Relaxed structures: Cs4Au7Sn2

In Cs4Au7Sn2, a fraction x of the Cs atoms was replaced by Rb. Every composition used one cell of 13 atoms with 4 of these sites, and the atoms and the lattice relaxed.

Cs3RbAu7Sn2 (R3m), relaxed in r2SCAN (VASP):
{"group": "R3m", "cell": {"a": 6.921, "c": 29.492}, "sites": [["Au", "3a", 0, 0, 0.9998], ["Au", "9b", 0.0634, 0.5317, 0.7438], ["Au", "9b", 0.1987, 0.3975, 0.589], ["Cs", "3a", 0, 0, 0.1871], ["Cs", "3a", 0, 0, 0.3152], ["Cs", "3a", 0, 0, 0.6859], ["Rb", "3a", 0, 0, 0.8135], ["Sn", "3a", 0, 0, 0.4499], ["Sn", "3a", 0, 0, 0.5502]]}

Cs2Rb2Au7Sn2 (R3m), relaxed in r2SCAN (VASP):
{"group": "R3m", "cell": {"a": 6.897, "c": 29.412}, "sites": [["Au", "3a", 0, 0, 0.9995], ["Au", "9b", 0.0624, 0.5312, 0.743], ["Au", "9b", 0.1981, 0.3963, 0.5894], ["Cs", "3a", 0, 0, 0.1882], ["Cs", "3a", 0, 0, 0.6858], ["Rb", "3a", 0, 0, 0.3163], ["Rb", "3a", 0, 0, 0.8137], ["Sn", "3a", 0, 0, 0.4494], ["Sn", "3a", 0, 0, 0.5498]]}

CsRb3Au7Sn2 (R3m), relaxed in r2SCAN (VASP):
{"group": "R3m", "cell": {"a": 6.892, "c": 29.197}, "sites": [["Au", "3a", 0, 0, 0.0003], ["Au", "9b", 0.0641, 0.5321, 0.7449], ["Au", "9b", 0.1988, 0.3977, 0.5889], ["Cs", "3a", 0, 0, 0.3144], ["Rb", "3a", 0, 0, 0.1869], ["Rb", "3a", 0, 0, 0.6842], ["Rb", "3a", 0, 0, 0.8119], ["Sn", "3a", 0, 0, 0.4505], ["Sn", "3a", 0, 0, 0.5505]]}

Rb4Au7Sn2 (R-3m), relaxed in r2SCAN (VASP):
{"group": "R-3m", "cell": {"a": 6.858, "c": 29.195}, "sites": [["Au", "3a", 0, 0, 0], ["Au", "18h", 0.0627, 0.5314, 0.7439], ["Rb", "6c", 0, 0, 0.1878], ["Rb", "6c", 0, 0, 0.3158], ["Sn", "6c", 0, 0, 0.4501]]}
